Computed properties of K2BaSnO4 (C2/m)

K2BaSnO4 was modelled from K2BaTiO4 (C2/m; itself made from RbYO2 by substitution) by replacing Ti by Sn.

We optimised the atoms and lattice with plane-wave PBEsol in VASP, keeping the symmetry. We then ran r2SCAN (VASP) on the result. For comparison we relaxed it with the machine-learned potential MACE-MPA-0.

Computing times, on virtual CPUs of a shared server
Method | k-points | One run
PBEsol (VASP) | 8×4×8 | 2.9 min on 2 CPUs
r2SCAN (VASP) | 8×4×8 | 7 min on 2 CPUs
MACE-MPA-0 | n/a | under 1 s on 1 CPU
One run is the wall time to compute the 8-atom cell from scratch, at fixed geometry with those k-points, plus any analysis of its bands, orbitals and charges, which differs between methods.

The crystal is monoclinic (C2/m). Its primitive cell in POSCAR format:
K2BaSnO4
1.0
0 3.4602 0
-0.9298 0 6.4322
6.2225 -1.7301 -0.0739
O K Sn Ba
4 2 1 1
Direct
0.9069 0.1014 0.8138
0.0931 0.8986 0.1862
0.4019 0.7132 0.8039
0.5981 0.2868 0.1961
0.7543 0.7775 0.5086
0.2457 0.2225 0.4914
0.5 0 0
0 0.5 0

K has 5 O at 2.60 to 2.85 Å; Ba has 6 O at 2.63 to 2.67 Å; Sn has 6 O at 2.06 to 2.24 Å.

Property | Method and value
Band gap (eV) | PBEsol gives 1.63, r2SCAN gives 2.17
Formation energy (eV/atom) | PBEsol gives −1.843, MACE-MPA-0 gives −1.881
Volume per atom (Å³) | PBEsol gives 17.28, MACE-MPA-0 gives 18.17
Bulk modulus (GPa) | MACE-MPA-0 gives 50
Harmonic-mean electron mass (m_e) | PBEsol gives 0.358

In PBEsol the gap is indirect; the valence edge is mainly O p.

At 0 K, MACE-MPA-0 finds no imaginary vibration in a supercell of 64 atoms.